Trigonal Li7Ag2 from first principles

Li7Ag2 was derived from Au7Ag2 (P-31m) by replacing Au by Li.

We optimised the atoms and lattice with plane-wave r2SCAN in our DFT code, keeping the symmetry. For comparison we relaxed it with PBEsol (our DFT code) and the machine-learned potential MACE-MPA-0.

Computing times, on virtual CPUs of a shared AMD EPYC server
Method | k-points | One run
r2SCAN (our DFT code) | 7×7×5 | 34 s on 1 CPU
PBEsol (our DFT code) | 7×7×5 | 18 s on 1 CPU
rSCAN (VASP) | 7×7×5 | not given
MACE-MPA-0 | n/a | under 1 s on 1 CPU
One run is the wall time to compute the 9-atom cell from scratch, at fixed geometry with those k-points, plus any analysis of its bands, orbitals and charges, which differs between methods.

r2SCAN: This metal's shear constants change too much with the k-mesh or smearing to give. The density of states is a broadened average over interpolated bands, and can be 20% or more from the value at the Fermi level itself.

The crystal is trigonal (P-31m). Its primitive cell in fractional coordinates:
a, b, c = 5.101, 5.101, 7.024 Å; α, β, γ = 90°, 90°, 120°
Ag 0.3333 0.6667 0
Ag 0.6667 0.3333 0
Li 0 0 0
Li 0.3432 0 0.3191
Li 0.6568 0 0.6809
Li 0 0.3432 0.3191
Li 0 0.6568 0.6809
Li 0.6568 0.6568 0.3191
Li 0.3432 0.3432 0.6809

Property | r2SCAN | PBEsol | MACE-MPA-0
Formation energy (eV/atom) | −0.074 | −0.090 | −0.105
Volume per atom (Å³) | 17.58 | 17.01 | 17.76
Bulk modulus (GPa) | 25 | 26 | 26
Density of states at E_F (states/eV per atom) | 0.33 | 0.35 | n/a
Highest phonon at Γ (cm⁻¹) | n/a | 383 | 353

It has no band gap in r2SCAN, and the states at the Fermi level are mainly Li s and Li p.

At 0 K, MACE-MPA-0 finds no imaginary vibration in a supercell of 72 atoms.